Relaxed structures: Pd2CuSn

In Pd2CuSn, one Sn atom in 8 was replaced by Ga, As or In. All runs used one cell of 32 atoms, in which the atoms and the lattice relaxed.

Pd2CuSn (P4/mmm), relaxed in r2SCAN:
{"group": "P4/mmm", "cell": {"a": 3.975, "c": 7.801}, "sites": [["Cu", "2f", 0, 0.5, 0], ["Pd", "2e", 0, 0.5, 0.5], ["Pd", "2g", 0, 0, 0.2265], ["Sn", "2h", 0.5, 0.5, 0.2518]]}

Pd2CuSn (P4/mmm), relaxed in PBEsol:
{"group": "P4/mmm", "cell": {"a": 3.953, "c": 7.732}, "sites": [["Cu", "2f", 0, 0.5, 0], ["Pd", "2e", 0, 0.5, 0.5], ["Pd", "2g", 0, 0, 0.2281], ["Sn", "2h", 0.5, 0.5, 0.2513]]}

Pd2CuSn (P4/mmm), relaxed in HSE06:
{"group": "P4/mmm", "cell": {"a": 3.966, "c": 7.892}, "sites": [["Cu", "2f", 0, 0.5, 0], ["Pd", "2e", 0, 0.5, 0.5], ["Pd", "2g", 0, 0, 0.2279], ["Sn", "2h", 0.5, 0.5, 0.2558]]}

Ga substituting for Sn in Pd2CuSn (P4/mmm), 1 in 8, relaxed in r2SCAN:
{"group": "I4mm", "cell": {"a": 7.931, "c": 15.479}, "sites": [["Cu", "8d", 0, 0.2405, 0.2516], ["Cu", "8d", 0, 0.2496, 0.7508], ["Ga", "2a", 0, 0, 0.3793], ["Pd", "8c", 0.2465, 0.2465, 0.3639], ["Pd", "8c", 0.2493, 0.2493, 0.6366], ["Pd", "8d", 0, 0.2471, 0.4975], ["Pd", "8d", 0, 0.2511, 0.9998], ["Sn", "2a", 0, 0, 0.1232], ["Sn", "2a", 0, 0, 0.6236], ["Sn", "2a", 0, 0, 0.8758], ["Sn", "4b", 0, 0.5, 0.1243], ["Sn", "4b", 0, 0.5, 0.3744]]}

Ga substituting for Sn in Pd2CuSn (P4/mmm), 1 in 8, relaxed in PBEsol:
{"group": "I4mm", "cell": {"a": 7.882, "c": 15.372}, "sites": [["Cu", "8d", 0, 0.2407, 0.2516], ["Cu", "8d", 0, 0.2496, 0.7507], ["Ga", "2a", 0, 0, 0.3791], ["Pd", "8c", 0.2467, 0.2467, 0.3646], ["Pd", "8c", 0.2494, 0.2494, 0.6359], ["Pd", "8d", 0, 0.2472, 0.4977], ["Pd", "8d", 0, 0.2511, 0.9998], ["Sn", "2a", 0, 0, 0.1233], ["Sn", "2a", 0, 0, 0.6238], ["Sn", "2a", 0, 0, 0.8756], ["Sn", "4b", 0, 0.5, 0.1246], ["Sn", "4b", 0, 0.5, 0.3742]]}

Ga substituting for Sn in Pd2CuSn (P4/mmm), 1 in 8, relaxed in HSE06:
{"group": "I4mm", "cell": {"a": 7.922, "c": 15.643}, "sites": [["Cu", "8d", 0, 0.2432, 0.251], ["Cu", "8d", 0, 0.2501, 0.7509], ["Ga", "2a", 0, 0, 0.3824], ["Pd", "8c", 0.246, 0.246, 0.3644], ["Pd", "8c", 0.2492, 0.2492, 0.6359], ["Pd", "8d", 0, 0.2473, 0.498], ["Pd", "8d", 0, 0.2506, 0.9996], ["Sn", "2a", 0, 0, 0.1218], ["Sn", "2a", 0, 0, 0.6221], ["Sn", "2a", 0, 0, 0.8775], ["Sn", "4b", 0, 0.5, 0.1219], ["Sn", "4b", 0, 0.5, 0.3766]]}

As substituting for Sn in Pd2CuSn (P4/mmm), 1 in 8, relaxed in r2SCAN:
{"group": "I4mm", "cell": {"a": 7.942, "c": 15.532}, "sites": [["As", "2a", 0, 0, 0.3769], ["Cu", "8d", 0, 0.2425, 0.2531], ["Cu", "8d", 0, 0.2525, 0.7491], ["Pd", "8c", 0.246, 0.246, 0.8632], ["Pd", "8c", 0.2494, 0.2494, 0.1374], ["Pd", "8d", 0, 0.2473, 0.4977], ["Pd", "8d", 0, 0.2502, 0.0004], ["Sn", "2a", 0, 0, 0.1239], ["Sn", "2a", 0, 0, 0.6242], ["Sn", "2a", 0, 0, 0.8747], ["Sn", "4b", 0, 0.5, 0.1229], ["Sn", "4b", 0, 0.5, 0.3755]]}

As substituting for Sn in Pd2CuSn (P4/mmm), 1 in 8, relaxed in PBEsol:
{"group": "I4mm", "cell": {"a": 7.899, "c": 15.389}, "sites": [["As", "2a", 0, 0, 0.3779], ["Cu", "8d", 0, 0.2422, 0.2528], ["Cu", "8d", 0, 0.2515, 0.7493], ["Pd", "8c", 0.2469, 0.2469, 0.864], ["Pd", "8c", 0.2497, 0.2497, 0.1365], ["Pd", "8d", 0, 0.2474, 0.4974], ["Pd", "8d", 0, 0.2504, 0.0004], ["Sn", "2a", 0, 0, 0.1243], ["Sn", "2a", 0, 0, 0.624], ["Sn", "2a", 0, 0, 0.8748], ["Sn", "4b", 0, 0.5, 0.1236], ["Sn", "4b", 0, 0.5, 0.375]]}

As substituting for Sn in Pd2CuSn (P4/mmm), 1 in 8, relaxed in HSE06:
{"group": "I4mm", "cell": {"a": 7.926, "c": 15.704}, "sites": [["As", "2a", 0, 0, 0.3811], ["Cu", "8d", 0, 0.242, 0.2536], ["Cu", "8d", 0, 0.2538, 0.7488], ["Pd", "8c", 0.2449, 0.2449, 0.8639], ["Pd", "8c", 0.2492, 0.2492, 0.1368], ["Pd", "8d", 0, 0.247, 0.4971], ["Pd", "8d", 0, 0.25, 0.0004], ["Sn", "2a", 0, 0, 0.122], ["Sn", "2a", 0, 0, 0.622], ["Sn", "2a", 0, 0, 0.8762], ["Sn", "4b", 0, 0.5, 0.1204], ["Sn", "4b", 0, 0.5, 0.3775]]}

In substituting for Sn in Pd2CuSn (P4/mmm), 1 in 8, relaxed in r2SCAN:
{"group": "I4mm", "cell": {"a": 7.963, "c": 15.523}, "sites": [["Cu", "8d", 0, 0.2498, 0.7498], ["Cu", "8d", 0, 0.2519, 0.2502], ["In", "2a", 0, 0, 0.3742], ["Pd", "8c", 0.2496, 0.2496, 0.8635], ["Pd", "8c", 0.2499, 0.2499, 0.6367], ["Pd", "8d", 0, 0.2495, 0.0004], ["Pd", "8d", 0, 0.2503, 0.4999], ["Sn", "2a", 0, 0, 0.1255], ["Sn", "2a", 0, 0, 0.6232], ["Sn", "2a", 0, 0, 0.8758], ["Sn", "4b", 0, 0.5, 0.1238], ["Sn", "4b", 0, 0.5, 0.376]]}

In substituting for Sn in Pd2CuSn (P4/mmm), 1 in 8, relaxed in PBEsol:
{"group": "I4mm", "cell": {"a": 7.912, "c": 15.419}, "sites": [["Cu", "8d", 0, 0.2498, 0.7498], ["Cu", "8d", 0, 0.2515, 0.2502], ["In", "2a", 0, 0, 0.3741], ["Pd", "8c", 0.2495, 0.2495, 0.8643], ["Pd", "8c", 0.25, 0.25, 0.6359], ["Pd", "8d", 0, 0.2496, 0.0004], ["Pd", "8d", 0, 0.2503, 0.4999], ["Sn", "2a", 0, 0, 0.1255], ["Sn", "2a", 0, 0, 0.6234], ["Sn", "2a", 0, 0, 0.8756], ["Sn", "4b", 0, 0.5, 0.1241], ["Sn", "4b", 0, 0.5, 0.3758]]}

In substituting for Sn in Pd2CuSn (P4/mmm), 1 in 8, relaxed in HSE06:
{"group": "I4mm", "cell": {"a": 7.955, "c": 15.679}, "sites": [["Cu", "8d", 0, 0.25, 0.7498], ["Cu", "8d", 0, 0.2522, 0.2501], ["In", "2a", 0, 0, 0.3758], ["Pd", "8c", 0.2491, 0.2491, 0.8641], ["Pd", "8c", 0.2499, 0.2499, 0.636], ["Pd", "8d", 0, 0.2495, 0.0004], ["Pd", "8d", 0, 0.2504, 0.5001], ["Sn", "2a", 0, 0, 0.1235], ["Sn", "2a", 0, 0, 0.6213], ["Sn", "2a", 0, 0, 0.8779], ["Sn", "4b", 0, 0.5, 0.1217], ["Sn", "4b", 0, 0.5, 0.3781]]}
